Relaxed structures from a DFT study of interstitial Pd in Ga2O3 (C2/m)

They can include metastable forms and reference structures, such as a clean host or a free molecule. Learned potentials proposed many of the starting structures, and made any amorphous part.

A periodic cell (Ga64O96Pd), relaxed in r2SCAN:
161
Lattice="0 -12.1589 0 10.8679 0 5.6456 -2.7772 -6.0795 11.2817" pbc="T T T"
O -0.294 -4.538 1.379
O -0.282 -1.488 1.377
Ga 0.546 -9.081 1.478
Ga 0.731 -12.125 1.685
Ga 0.718 -6.046 1.661
Ga 0.697 -3.016 1.665
O 4.096 -10.746 2.205
O 3.652 -7.548 2.157
O 3.559 -4.552 2.209
O 3.577 -1.52 2.205
Pd 2.393 -9.893 2.794
O 0.699 -9.039 3.44
O 1.166 -6.083 3.439
O 1.181 -3.047 3.435
O 1.088 -12.2 3.489
Ga 4.013 -7.634 3.958
Ga 4.045 -4.584 3.978
Ga 4.025 -1.554 3.983
Ga 4.189 -10.679 4.174
O 5.087 -9.094 4.34
O 5.024 -6.111 4.268
O 5.036 -3.062 4.265
O 5.08 -12.247 4.354
Ga 0.79 -13.713 4.618
Ga 6.981 -12.189 4.599
Ga 6.982 -9.11 4.594
Ga 0.742 -7.555 4.647
Ga 6.929 -6.075 4.6
Ga 0.812 -4.559 4.585
Ga 6.944 -3.05 4.608
Ga 0.723 -10.687 4.686
O 2.695 -13.688 5.292
O 8.832 -12.164 5.284
O 8.842 -9.116 5.284
O 2.666 -7.632 5.267
O 8.815 -6.059 5.289
O 2.7 -4.574 5.279
O 8.842 -3.041 5.296
O 2.724 -10.682 5.403
O 0.627 -12.177 6.031
O 6.767 -10.645 6.006
O 0.626 -9.143 6.019
O 6.776 -7.596 6.005
O 0.634 -6.073 6.007
O 6.767 -4.56 5.995
O 0.643 -3.052 5.985
O 6.794 -1.542 6.003
Ga 2.529 -12.171 6.729
Ga 8.626 -10.651 6.695
Ga 2.522 -9.144 6.713
Ga 8.626 -7.571 6.691
Ga 2.536 -6.092 6.675
Ga 8.665 -4.552 6.685
Ga 2.54 -3.051 6.676
Ga 8.679 -1.526 6.691
O -1.698 -13.679 7.017
O 10.521 -10.666 6.954
O -1.697 -10.634 7.041
O 4.437 -9.132 7.044
O 10.528 -7.513 6.95
O 4.439 -6.089 7.006
O -1.701 -4.56 7.012
O 4.447 -3.044 7.014
O 4.448 -12.17 7.057
O -1.686 -7.596 7.051
Ga -0.701 -15.201 7.279
Ga 5.459 -13.689 7.307
Ga -0.717 -12.159 7.324
Ga 5.444 -10.648 7.332
Ga -0.702 -9.12 7.337
Ga 5.436 -7.607 7.306
Ga -0.701 -6.069 7.318
Ga 5.439 -4.568 7.306
O 2.173 -13.697 7.843
O 8.278 -12.174 7.846
O 2.167 -7.607 7.838
O 8.273 -6.056 7.847
O 2.173 -4.57 7.824
O 8.304 -3.041 7.846
O 2.149 -10.648 7.895
O 8.334 -9.109 7.851
O -0.188 -15.189 9.031
O 5.927 -13.687 9.083
O -0.212 -12.141 9.082
O 5.942 -10.641 9.092
O -0.212 -9.109 9.098
O 5.924 -7.595 9.076
O -0.205 -6.072 9.085
O 5.918 -4.566 9.077
Ga 2.679 -13.679 9.602
Ga 8.741 -12.191 9.618
Ga 2.665 -10.637 9.646
Ga 8.803 -9.114 9.63
Ga 2.666 -7.609 9.605
Ga 8.728 -6.049 9.62
Ga 2.663 -4.558 9.586
Ga 8.757 -3.052 9.621
O 3.66 -15.203 9.882
O 9.748 -13.7 9.926
O 3.661 -12.159 9.909
O 3.665 -9.118 9.913
O 3.651 -6.081 9.867
O 9.77 -4.558 9.909
O 9.709 -10.679 9.964
O 9.699 -7.549 9.985
Ga -0.559 -16.694 10.213
Ga 5.559 -15.208 10.244
Ga -0.57 -13.666 10.197
Ga 5.564 -12.163 10.241
Ga -0.577 -10.627 10.248
Ga 5.58 -9.116 10.238
Ga -0.573 -7.587 10.249
Ga 5.547 -6.079 10.246
O 1.334 -16.693 10.906
O 7.436 -15.207 10.936
O 1.333 -13.661 10.894
O 7.433 -12.166 10.943
O 1.32 -10.627 10.939
O 7.456 -9.122 10.935
O 1.329 -7.61 10.914
O 7.421 -6.065 10.943
O -0.774 -15.154 11.52
O 5.4 -13.672 11.628
O -0.733 -12.148 11.633
O 5.396 -10.632 11.635
O -0.737 -9.105 11.645
O 5.414 -7.616 11.627
O 5.374 -4.558 11.636
O -0.7 -6.049 11.658
Ga 1.242 -15.146 12.24
Ga 7.268 -13.676 12.33
Ga 1.175 -12.122 12.306
Ga 7.272 -10.632 12.328
Ga 1.153 -9.122 12.339
Ga 7.285 -7.6 12.325
Ga 1.229 -6.133 12.273
Ga 7.25 -4.563 12.334
O 3.124 -15.154 12.602
O 3.085 -12.138 12.644
O 3.144 -6.142 12.568
O 3.064 -9.124 12.662
Ga 4.018 -16.727 12.941
Ga 4.094 -13.646 12.954
Ga 4.078 -10.629 12.952
Ga 4.109 -7.636 12.952
O 6.891 -15.197 13.481
O 6.904 -12.151 13.488
O 6.914 -9.113 13.494
O 6.907 -6.084 13.495
O 4.493 -16.732 14.719
O 4.553 -13.665 14.726
O 4.53 -10.64 14.728
O 4.558 -7.625 14.726
Ga 7.389 -15.19 15.24
Ga 7.37 -12.148 15.264
Ga 7.391 -9.112 15.265
Ga 7.395 -6.073 15.265
O 8.393 -16.708 15.528
O 8.379 -13.666 15.517
O 8.383 -10.635 15.557
O 8.392 -7.591 15.563

A periodic cell (Ga64O96Pd, charge +1, atomic moments summing to 1 μB), relaxed in r2SCAN:
161
Lattice="0 -12.1589 0 10.8679 0 5.6456 -2.7772 -6.0795 11.2817" pbc="T T T"
O -0.291 -7.622 1.385
O -0.293 -4.59 1.381
Ga 0.482 -12.212 1.466
Ga 0.693 -9.144 1.653
Ga 0.705 -6.105 1.664
Ga 0.712 -3.084 1.669
O 4.057 -10.542 2.221
O 3.578 -7.586 2.201
O 3.553 -4.529 2.207
O 3.597 -1.438 2.193
Pd 2.37 -11.398 2.822
O 0.683 -12.253 3.424
O 1.189 -6.107 3.436
O 1.164 -3.05 3.444
O 1.143 -9.199 3.451
Ga 4.031 -7.553 3.975
Ga 4.036 -4.532 3.98
Ga 4.048 -1.493 3.991
Ga 4.26 -10.584 4.178
O 5.102 -12.182 4.332
O 5.099 -9.007 4.343
O 5.035 -6.047 4.263
O 5.033 -3.014 4.26
Ga 0.729 -13.748 4.645
Ga 7 -12.169 4.595
Ga 7 -9.071 4.597
Ga 0.813 -7.61 4.6
Ga 6.948 -6.062 4.601
Ga 0.814 -4.584 4.592
Ga 6.944 -3.046 4.599
Ga 0.643 -10.622 4.732
O 2.661 -13.643 5.251
O 8.845 -12.162 5.288
O 2.728 -10.63 5.323
O 8.839 -9.11 5.289
O 2.693 -7.616 5.278
O 8.841 -6.076 5.297
O 2.697 -4.553 5.283
O 8.819 -3.061 5.291
O 0.618 -12.143 6.014
O 6.764 -10.634 6.003
O 0.625 -9.116 6.019
O 6.791 -7.576 5.999
O 0.65 -6.087 5.987
O 6.768 -4.561 5.993
O 0.636 -3.053 6.009
O 6.77 -1.528 6.002
Ga 2.529 -12.151 6.696
Ga 8.608 -10.628 6.696
Ga 2.538 -9.12 6.701
Ga 8.666 -7.591 6.691
Ga 2.535 -6.077 6.681
Ga 8.662 -4.575 6.69
Ga 2.53 -3.038 6.681
Ga 8.609 -1.567 6.695
O 10.51 -1.63 6.948
O -1.686 -13.681 7.05
O 4.438 -12.152 7.03
O -1.69 -10.634 7.035
O 10.507 -10.614 6.959
O 4.446 -9.124 7.036
O -1.687 -7.587 7.019
O 4.439 -6.084 7.008
O -1.688 -4.558 7.022
O 4.433 -3.036 7
Ga -0.697 -15.202 7.328
Ga 5.433 -13.678 7.309
Ga -0.711 -12.157 7.345
Ga 5.451 -10.639 7.338
Ga -0.713 -9.109 7.335
Ga 5.452 -7.598 7.3
Ga -0.683 -6.071 7.297
Ga 5.435 -4.559 7.3
O 2.163 -13.675 7.83
O 8.327 -12.179 7.842
O 8.268 -9.106 7.842
O 2.169 -7.6 7.832
O 2.164 -4.558 7.828
O 2.156 -10.637 7.859
O 8.305 -6.086 7.854
O 8.267 -3.076 7.854
O -0.2 -15.2 9.095
O 5.921 -13.678 9.078
O -0.2 -12.158 9.098
O 5.941 -10.641 9.098
O -0.205 -9.116 9.093
O 5.917 -7.601 9.077
O -0.192 -6.078 9.066
O 5.908 -4.557 9.072
Ga 2.661 -13.672 9.598
Ga 8.76 -12.188 9.626
Ga 2.647 -10.644 9.629
Ga 8.718 -9.098 9.614
Ga 2.676 -7.606 9.589
Ga 8.782 -6.093 9.623
Ga 2.675 -4.559 9.58
Ga 8.733 -3.088 9.623
O 3.649 -15.193 9.877
O 3.652 -12.157 9.904
O 9.674 -10.621 9.945
O 3.65 -9.128 9.907
O 9.78 -7.617 9.905
O 3.653 -6.081 9.891
O 9.778 -4.577 9.913
O 9.694 -13.735 9.977
Ga -0.565 -16.724 10.229
Ga 5.551 -15.198 10.242
Ga -0.566 -13.678 10.245
Ga 5.564 -12.161 10.248
Ga -0.57 -10.638 10.245
Ga 5.555 -9.117 10.246
Ga -0.574 -7.596 10.224
Ga 5.564 -6.077 10.236
O 1.345 -16.732 10.912
O 7.426 -15.213 10.944
O 1.328 -13.663 10.917
O 7.441 -12.158 10.945
O 1.314 -10.628 10.939
O 7.429 -9.111 10.947
O 1.339 -7.599 10.907
O 7.45 -6.08 10.928
O 5.405 -13.663 11.628
O -0.733 -12.162 11.643
O 5.381 -10.636 11.645
O -0.729 -9.1 11.647
O 5.402 -7.605 11.625
O -0.764 -6.086 11.602
O 5.39 -4.558 11.627
O -0.697 -15.232 11.675
Ga 1.32 -6.094 12.193
Ga 1.235 -15.127 12.282
Ga 7.279 -13.677 12.33
Ga 1.151 -12.132 12.334
Ga 7.267 -10.639 12.336
Ga 1.152 -9.106 12.325
Ga 7.275 -7.598 12.326
Ga 7.267 -4.554 12.324
O 3.137 -15.141 12.596
O 3.157 -6.095 12.626
O 3.054 -12.139 12.659
O 3.052 -9.099 12.666
Ga 4.071 -16.687 12.947
Ga 4.099 -13.629 12.95
Ga 4.049 -10.623 12.949
Ga 4.113 -7.619 12.958
O 6.91 -15.196 13.495
O 6.923 -12.159 13.5
O 6.914 -9.114 13.495
O 6.89 -6.075 13.474
O 4.504 -16.696 14.731
O 4.565 -13.64 14.719
O 4.527 -10.63 14.718
O 4.564 -7.61 14.73
Ga 7.38 -6.076 15.234
Ga 7.399 -15.196 15.263
Ga 7.397 -12.156 15.272
Ga 7.38 -9.117 15.273
O 8.393 -16.722 15.541
O 8.385 -7.592 15.536
O 8.399 -13.68 15.572
O 8.393 -10.632 15.563

A periodic cell (Ga64O96Pd, charge +3, atomic moments summing to 1 μB), relaxed in r2SCAN:
161
Lattice="0 -12.1589 0 10.8679 0 5.6456 -2.7772 -6.0795 11.2817" pbc="T T T"
O -0.295 -10.639 1.323
O -0.311 -7.572 1.358
O -0.299 -4.559 1.374
O -0.311 -1.547 1.357
Ga 0.611 -12.181 1.746
Ga 0.614 -9.097 1.744
Ga 0.709 -6.069 1.664
Ga 0.711 -3.048 1.663
O 3.46 -10.634 2.233
O 3.525 -7.556 2.237
O 3.559 -4.557 2.199
O 3.524 -1.56 2.235
O 1.157 -6.089 3.442
O 1.153 -3.035 3.442
O 1.178 -12.155 3.472
O 1.177 -9.129 3.471
Ga 4.001 -10.638 3.998
Ga 4.036 -7.582 4.003
Ga 4.066 -4.558 3.959
Ga 4.037 -1.535 4
O 4.998 -12.159 4.265
O 4.999 -9.117 4.265
O 5.052 -6.078 4.261
O 5.053 -3.038 4.26
Ga 0.826 -13.677 4.612
Ga 0.811 -10.642 4.644
Ga 0.825 -7.609 4.61
Ga 6.961 -6.076 4.554
Ga 0.844 -4.562 4.59
Ga 6.962 -3.037 4.552
Ga 6.878 -12.19 4.653
Ga 6.877 -9.087 4.653
O 2.706 -13.676 5.306
O 8.808 -12.165 5.29
O 2.681 -10.643 5.325
O 8.807 -9.113 5.293
O 2.705 -7.61 5.306
O 8.844 -6.095 5.259
O 2.728 -4.561 5.257
O 8.845 -3.02 5.257
O 0.634 -12.183 6.031
O 6.752 -10.641 6.031
O 0.634 -9.107 6.03
O 6.774 -7.592 5.982
O 0.671 -6.089 5.995
O 6.798 -4.559 5.962
O 0.671 -3.038 5.998
O 6.774 -1.527 5.982
Ga 2.602 -6.115 6.635
Ga 8.667 -4.56 6.644
Ga 2.602 -3.013 6.634
Ga 2.517 -12.165 6.736
Ga 8.635 -10.64 6.698
Ga 2.517 -9.125 6.734
Ga 8.653 -7.593 6.678
Ga 8.653 -1.526 6.676
O 4.426 -12.164 7.027
O -1.706 -10.645 7.027
O 4.426 -9.124 7.027
O 4.48 -6.085 7.023
O 4.481 -3.043 7.023
O -1.725 -13.718 7.085
O -1.723 -7.573 7.08
O -1.597 -4.565 7.087
Ga -0.638 -15.166 7.292
Ga 5.442 -13.667 7.288
Ga -0.716 -12.168 7.313
Ga 5.412 -10.644 7.329
Ga -0.716 -9.124 7.312
Ga 5.442 -7.62 7.285
Ga -0.639 -6.125 7.288
Ga 5.478 -4.564 7.29
O 2.262 -4.565 7.729
O 8.326 -12.167 7.846
O 8.322 -9.113 7.846
O 8.301 -6.073 7.817
O 8.301 -3.048 7.816
O 2.193 -13.728 7.883
O 2.158 -10.645 7.88
O 2.188 -7.561 7.88
O -0.097 -15.341 9.093
O 5.955 -13.642 9.053
O -0.213 -12.184 9.078
O 5.92 -10.645 9.089
O -0.213 -9.101 9.075
O 5.954 -7.646 9.051
O -0.098 -5.947 9.09
O 6.02 -4.567 9.055
Ga 1.295 -4.567 9.175
Ga 8.865 -6.105 9.544
Ga 8.868 -3.021 9.542
Ga 8.768 -12.155 9.625
Ga 2.668 -10.646 9.637
Ga 8.77 -9.133 9.624
Ga 2.683 -13.741 9.66
Ga 2.681 -7.549 9.657
O 3.706 -15.263 9.944
O 9.79 -13.656 9.932
O 3.648 -12.186 9.923
O 9.778 -10.643 9.914
O 3.647 -9.103 9.919
O 9.79 -7.63 9.93
O 3.7 -6.024 9.944
O 9.774 -4.563 9.965
Ga 5.629 -15.165 10.126
Ga 5.622 -6.126 10.125
Ga 5.548 -12.151 10.242
Ga -0.554 -10.641 10.229
Ga 5.548 -9.138 10.241
Ga -0.553 -13.648 10.279
Ga -0.552 -7.631 10.272
Ga -0.887 -16.717 10.561
O 7.528 -15.165 10.89
O 1.298 -13.723 10.94
O 7.441 -12.163 10.938
O 1.318 -10.641 10.926
O 7.441 -9.124 10.936
O 1.296 -7.559 10.936
O 7.527 -6.125 10.893
O 1.176 -16.721 11.007
Pd 3.352 -4.561 11.285
O 5.407 -13.722 11.634
O -0.739 -12.158 11.633
O 5.384 -10.641 11.643
O -0.739 -9.119 11.632
O 5.404 -7.559 11.63
O 5.527 -4.561 11.564
O -0.824 -15.156 11.677
O -0.825 -6.117 11.679
Ga 7.589 -4.564 12.008
Ga 7.254 -13.65 12.299
Ga 1.154 -12.144 12.329
Ga 7.256 -10.641 12.341
Ga 1.154 -9.131 12.327
Ga 7.256 -7.634 12.29
Ga 1.08 -15.155 12.445
Ga 1.073 -6.116 12.444
O 3.003 -15.257 12.625
O 3.054 -9.096 12.647
O 2.997 -6.018 12.625
O 3.055 -12.178 12.65
Ga 4.021 -13.732 12.912
Ga 4.034 -10.636 12.932
Ga 4.019 -7.54 12.909
Ga 5.409 -16.715 13.396
O 6.801 -15.334 13.48
O 6.915 -12.181 13.495
O 6.915 -9.098 13.493
O 6.8 -5.941 13.478
O 4.513 -13.72 14.69
O 4.543 -10.637 14.69
O 4.509 -7.554 14.687
O 4.44 -16.717 14.841
Ga 7.341 -15.158 15.282
Ga 7.417 -12.16 15.259
Ga 7.418 -9.115 15.257
Ga 7.341 -6.117 15.279
O 8.299 -16.717 15.483
O 8.425 -13.71 15.491
O 8.408 -10.638 15.544
O 8.427 -7.565 15.485

A periodic cell (Ga32O48Pd, charge +4), relaxed in r2SCAN:
81
Lattice="7.5168 1.5199 -5.6385 -6.1282 7.5993 -0.0024 4.7396 7.5993 5.6432" pbc="T T T"
O 3.367 6.082 -5.299
Ga 5.405 3.031 -4.6
Ga 5.272 6.097 -4.57
O 7.241 3.067 -4.269
O 1.035 7.591 -4.282
Ga 2.012 6.068 -3.997
Ga 2.055 9.107 -4.004
Ga 8.171 4.627 -3.95
O 4.843 1.553 -3.472
O 4.809 4.512 -3.472
O 4.869 7.63 -3.493
O 2.554 9.098 -2.255
O 2.5 6.054 -2.231
O 8.694 7.603 -2.236
O 2.554 12.184 -2.192
O 2.627 3.062 -2.017
Ga 5.352 7.642 -1.75
Ga 5.376 4.573 -1.697
Ga -0.755 6.079 -1.671
Ga -0.733 9.137 -1.68
Ga 5.283 13.593 -1.709
O 0.251 4.545 -1.485
O 6.368 6.121 -1.454
O 6.425 9.236 -1.465
O 6.422 12.046 -1.464
O 0.231 7.597 -1.376
O 0.262 10.661 -1.4
Ga 2.208 10.62 -1.162
Ga 8.251 6.071 -1.068
Ga 2.144 7.598 -1.111
Ga 2.135 1.493 -1.017
Ga 2.115 4.615 -0.985
Ga 8.445 9.022 -1.022
O -2.114 6.052 -0.398
O 4.094 7.612 -0.4
O -2.094 9.116 -0.407
O 10.238 9.152 -0.361
O 4.071 4.59 -0.349
Ga 5.893 10.675 -0.256
O 4.026 13.621 -0.344
O 4.063 10.672 -0.213
O 2.093 9.116 0.229
O 8.019 10.641 0.247
O 1.975 6.123 0.345
O -4.181 7.583 0.285
O 8.145 7.599 0.319
O 1.936 3.066 0.351
O 1.889 12.09 0.406
Ga -2.316 7.566 0.903
Ga -2.33 10.651 0.887
Ga 3.854 6.092 1.019
Ga 3.981 9.024 0.956
Ga 3.749 12.167 1.072
Ga 3.896 15.184 1.062
O -0.342 4.624 1.348
O 5.754 6.218 1.324
O 5.925 9.309 1.26
O 5.881 12.01 1.284
O -0.416 7.723 1.406
O -0.216 10.515 1.445
Ga 0.627 6.185 1.648
Ga 6.829 7.681 1.635
Ga 0.502 12.294 1.666
Ga 1.584 9.825 1.78
Ga 7.203 10.72 1.909
O 3.63 4.516 2.139
O -2.591 9.133 2.096
O 3.525 7.634 2.179
O 3.315 10.543 2.247
O 3.521 13.661 2.194
Pd -0.775 9.101 2.762
O 1.136 9.146 3.442
O 1.123 12.133 3.39
O 1.102 15.208 3.4
Ga 4.06 7.545 3.945
Ga 4.025 10.614 4.012
O 5.018 9.1 4.169
O -1.166 13.574 4.219
Ga 0.737 13.678 4.545
Ga 0.866 10.749 4.686
O 2.687 10.613 5.308

A periodic cell (Ga32O48Pd, charge +4), relaxed in HSE06:
81
Lattice="7.5168 1.5199 -5.6385 -6.1282 7.5993 -0.0024 4.7396 7.5993 5.6432" pbc="T T T"
O 3.422 6.075 -5.261
Ga 5.365 3.068 -4.647
Ga 5.316 6.057 -4.55
O 7.274 3.057 -4.323
O 1.121 7.575 -4.275
Ga 2.066 6.044 -3.983
Ga 8.155 4.62 -3.944
Ga 2.023 9.109 -3.897
O 5.066 1.513 -3.547
O 5.036 4.512 -3.394
O 4.955 7.567 -3.406
O 2.68 2.872 -2.159
O 2.578 6.022 -2.222
O 8.625 7.647 -2.223
O 2.635 9.111 -2.183
O 2.577 12.195 -2.215
Ga 4.054 1.509 -2.132
Ga 5.505 7.54 -1.674
Ga 5.508 10.651 -1.722
Ga 5.469 4.473 -1.609
Ga -0.658 6.147 -1.607
O 0.332 4.57 -1.415
O 6.436 6.018 -1.327
O 0.356 7.672 -1.29
O 6.386 9.104 -1.294
O 0.364 10.552 -1.301
O 6.411 12.186 -1.345
Ga 8.344 6.103 -1.067
Ga 2.279 7.545 -1.138
Ga 2.289 10.689 -1.121
Ga 2.22 4.583 -0.995
Ga 8.295 9.092 -0.97
Ga 1.828 1.517 -0.768
O -2.057 6.1 -0.359
O 10.214 9.105 -0.378
O 4.145 10.628 -0.357
O 4.11 13.686 -0.357
O 4.077 4.535 -0.343
O 4.14 7.594 -0.349
O -1.918 9.12 -0.304
Pd 0.002 9.121 0.009
O 1.93 9.121 0.322
O 2.005 3.046 0.37
O 2.066 6.104 0.364
O -4.13 7.613 0.376
O 8.191 7.566 0.368
O 8.185 10.654 0.404
O 2.072 12.142 0.378
Ga 4.312 9.124 0.79
Ga 3.923 6.057 1.016
Ga 3.9 12.208 1.043
Ga 3.979 15.16 1.006
Ga -2.273 7.553 1.138
Ga -2.262 10.694 1.156
O -0.292 4.624 1.348
O -0.346 7.688 1.32
O -0.337 10.57 1.31
O 5.811 6.071 1.436
O 5.976 9.087 1.477
O 5.793 12.104 1.452
Ga 0.675 6.168 1.63
Ga 0.675 12.096 1.627
Ga 6.894 7.509 1.669
Ga 6.88 10.665 1.686
O 3.567 4.618 2.243
O 3.462 7.769 2.18
O -2.62 9.13 2.202
Ga 2.088 9.131 2.154
O 3.457 10.493 2.197
O 3.612 13.697 2.252
O 1.142 12.143 3.411
O 1.296 15.347 3.465
O 1.076 9.128 3.57
Ga 4.001 7.575 3.978
Ga 3.988 10.731 3.995
Ga -2.052 12.197 4.002
O 4.905 9.153 4.188
O -1.04 13.736 4.21
Ga 0.854 13.632 4.619
Ga 0.775 10.68 4.658
O 2.692 10.674 5.297

A periodic cell (Ga32O48Pd, charge +3, net moment 1 μB), relaxed in HSE06:
81
Lattice="7.5168 1.5199 -5.6385 -6.1282 7.5993 -0.0024 4.7396 7.5993 5.6432" pbc="T T T"
O 3.424 6.066 -5.264
Ga 5.358 3.068 -4.639
Ga 5.31 6.061 -4.555
O 7.266 3.058 -4.298
O 1.109 7.569 -4.267
Ga 2.073 6.048 -3.98
Ga 8.144 4.628 -3.925
Ga 2.011 9.102 -3.883
O 5.059 1.513 -3.537
O 5.035 4.516 -3.397
O 4.945 7.563 -3.414
O 2.669 2.897 -2.197
O 2.583 6.026 -2.222
O 8.625 7.645 -2.221
O 2.645 9.111 -2.182
O 2.587 12.197 -2.206
Ga 4.025 1.508 -2.137
Ga 5.516 7.533 -1.692
Ga 5.52 10.658 -1.737
Ga 5.481 4.468 -1.609
Ga -0.647 6.15 -1.615
O 0.338 4.577 -1.407
O 6.423 12.191 -1.353
O 6.45 6.015 -1.336
O 0.372 7.649 -1.3
O 6.394 9.103 -1.319
O 0.383 10.573 -1.305
Ga 8.35 6.1 -1.062
Ga 2.276 7.55 -1.124
Ga 2.29 10.684 -1.106
Ga 2.225 4.584 -1.005
Ga 8.302 9.094 -0.978
Ga 1.901 1.521 -0.69
O 4.077 4.531 -0.352
O -2.059 6.096 -0.375
O 4.169 7.545 -0.372
O 10.225 9.111 -0.372
O 4.178 10.678 -0.379
O 4.108 13.694 -0.355
O -2.161 9.117 -0.312
Pd 0.011 9.12 0.009
O 2.177 9.124 0.332
O 1.974 3.096 0.393
O 2.066 6.11 0.373
O -4.163 7.563 0.398
O 8.181 7.573 0.365
O 8.175 10.649 0.398
O 2.073 12.145 0.394
Ga 4.241 9.119 0.712
Ga 3.917 6.057 1.026
Ga 3.971 15.16 1.011
Ga -2.277 7.556 1.124
Ga -2.263 10.691 1.144
Ga 3.9 12.199 1.056
O -0.371 7.668 1.324
O -0.358 10.591 1.319
O -0.306 4.627 1.358
O 5.805 6.064 1.43
O 5.917 9.089 1.432
O 5.794 12.118 1.443
Ga 0.661 6.175 1.63
Ga 6.857 7.525 1.65
Ga 0.661 12.089 1.634
Ga 6.844 10.652 1.666
O 3.559 4.616 2.244
O 3.474 7.744 2.219
O -2.631 9.13 2.201
Ga 2.119 9.134 2.157
O 3.471 10.52 2.236
O 3.61 13.696 2.247
O 1.143 12.143 3.415
O 1.285 15.32 3.427
O 1.084 9.127 3.558
Ga 4.038 7.588 3.999
Ga 4.027 10.715 4.015
Ga -2.058 12.193 3.998
O 4.966 9.15 4.233
O -1.04 13.721 4.219
Ga 0.854 13.64 4.606
Ga 0.783 10.679 4.652
O 2.702 10.666 5.3

A periodic cell (Ga32O48Pd, charge +2), relaxed in HSE06:
81
Lattice="7.5168 1.5199 -5.6385 -6.1282 7.5993 -0.0024 4.7396 7.5993 5.6432" pbc="T T T"
O 3.471 6.146 -5.264
Ga 5.356 5.991 -4.754
Ga 5.237 3.035 -4.609
O 7.119 3.045 -4.396
O 1.02 7.472 -4.379
Ga 1.848 9.054 -4.241
Ga 2.114 6.044 -3.99
O 4.968 1.502 -3.467
O 4.93 4.619 -3.49
O 4.751 8.12 -3.278
Pd 3.747 9.896 -2.835
O 2.737 11.678 -2.388
O 2.115 8.999 -2.292
O 2.588 3.03 -2.195
O 2.532 6.061 -2.213
O 8.7 7.557 -2.187
Ga 5.357 4.623 -1.715
Ga -0.723 6.038 -1.703
Ga -0.717 9.11 -1.705
Ga 5.448 7.681 -1.612
O 6.422 6.118 -1.477
O 0.274 4.539 -1.359
O 0.207 7.564 -1.351
O 0.178 10.689 -1.425
Ga 5.657 10.724 -1.433
O 6.512 9.133 -1.278
O 6.483 12.307 -1.295
Ga 2.189 1.514 -1.062
Ga 2.189 4.543 -1.062
Ga 8.393 9.139 -1.065
Ga 2.125 7.528 -1.034
Ga 8.277 6.18 -0.928
Ga 1.99 10.64 -0.924
O 4.081 4.599 -0.374
O 4.052 7.636 -0.389
O -2.022 9.11 -0.351
O 10.211 9.109 -0.387
O 4.032 13.632 -0.412
O -2.002 6.063 -0.299
O 4.151 10.653 -0.299
O 2.031 6.062 0.339
O -4.165 7.606 0.262
O 2.005 9.148 0.314
O 1.986 12.195 0.263
O 2.059 3.024 0.355
O 8.155 7.61 0.387
O 8.16 10.668 0.356
Ga -2.014 7.62 0.89
Ga 3.924 6.118 1.027
Ga 3.924 9.145 1.026
Ga -2.141 10.733 0.997
Ga 3.952 12.141 1.019
Ga 3.872 15.158 1.052
O 5.838 6.121 1.324
O -0.224 10.696 1.314
O -0.311 4.542 1.438
O -0.2 7.57 1.389
O 5.827 9.134 1.399
O 5.848 12.138 1.392
Ga 0.663 2.979 1.578
Ga 0.753 6.037 1.677
Ga 6.811 7.629 1.692
Ga 0.698 9.148 1.668
Ga 6.845 10.631 1.686
Ga 0.706 12.221 1.666
O 3.581 4.6 2.178
O 3.525 7.63 2.161
O 3.505 10.653 2.176
O 3.534 13.629 2.179
O -2.135 9.266 2.258
O 1.143 9.154 3.432
O 1.19 12.229 3.427
O 1.22 15.205 3.429
Ga 4.009 7.627 3.922
Ga 4.045 10.629 3.914
Ga -2.129 12.215 3.953
O 5.027 9.124 4.209
O -1.122 13.72 4.214
Ga 0.853 10.697 4.552
Ga 0.773 13.716 4.586
O 2.699 10.645 5.217

A periodic cell (Ga32O48Pd, charge +1, net moment 1 μB), relaxed in HSE06:
81
Lattice="7.5168 1.5199 -5.6385 -6.1282 7.5993 -0.0024 4.7396 7.5993 5.6432" pbc="T T T"
O 3.438 6.127 -5.279
Ga 5.251 3.067 -4.615
Ga 5.311 6.109 -4.609
O 7.143 3.077 -4.354
O 1.02 7.497 -4.371
Ga 1.843 9.075 -4.2
Ga 8.184 4.549 -4.01
Ga 2.092 6.05 -3.998
O 4.978 1.512 -3.482
O 4.914 4.602 -3.465
O 4.998 7.693 -3.452
Pd 3.75 9.888 -2.838
O 2.572 3.039 -2.19
O 2.521 6.077 -2.22
O 8.714 7.579 -2.207
O 2.064 9.04 -2.249
O 2.502 12.085 -2.221
Ga 5.372 4.605 -1.7
Ga -0.728 6.036 -1.712
Ga 5.445 7.632 -1.662
Ga -0.701 9.102 -1.716
Ga 5.659 10.704 -1.478
O 0.282 4.543 -1.38
O 6.41 6.093 -1.412
O 0.179 10.673 -1.387
O 0.206 7.554 -1.346
O 6.487 9.103 -1.319
O 6.48 12.282 -1.305
Ga 2.195 1.519 -1.053
Ga 2.185 4.556 -1.057
Ga 8.318 6.072 -1.064
Ga 8.379 9.114 -1.058
Ga 2.116 7.546 -1.025
Ga 2.017 10.669 -0.936
O 4.072 4.595 -0.372
O -2.036 6.079 -0.377
O 4.051 7.643 -0.42
O -2.028 9.109 -0.374
O 10.222 9.128 -0.389
O 4.118 10.652 -0.359
O 4.063 13.651 -0.398
O 2.039 6.065 0.34
O -4.133 7.607 0.321
O 8.155 7.592 0.345
O 2.012 9.148 0.337
O 2.021 12.178 0.338
O 2.061 3.017 0.385
O 8.147 10.653 0.36
Ga -2.033 7.588 0.899
Ga 3.927 6.106 1.023
Ga 3.918 9.14 1.017
Ga -2.132 10.711 0.988
Ga 3.931 12.15 1.025
Ga 3.865 15.165 1.015
O 5.83 6.117 1.346
O -0.196 7.585 1.349
O -0.222 10.705 1.308
O -0.299 4.566 1.378
O 5.825 9.134 1.377
O 5.832 12.138 1.385
Ga 0.738 6.054 1.667
Ga 6.823 7.626 1.655
Ga 0.685 9.156 1.678
Ga 6.831 10.634 1.688
Ga 0.713 12.222 1.673
O 3.591 4.583 2.183
O 3.539 7.622 2.156
O -2.081 9.217 2.211
O 3.541 10.642 2.187
O 3.536 13.648 2.172
O 1.134 9.149 3.445
O 1.189 12.21 3.433
O 1.183 15.215 3.419
Ga 4.02 7.625 3.921
Ga 4.029 10.633 3.953
Ga -2.108 12.209 3.96
O 5.027 9.125 4.232
O -1.108 13.721 4.22
Ga 0.858 10.693 4.59
Ga 0.793 13.707 4.58
O 2.697 10.668 5.262
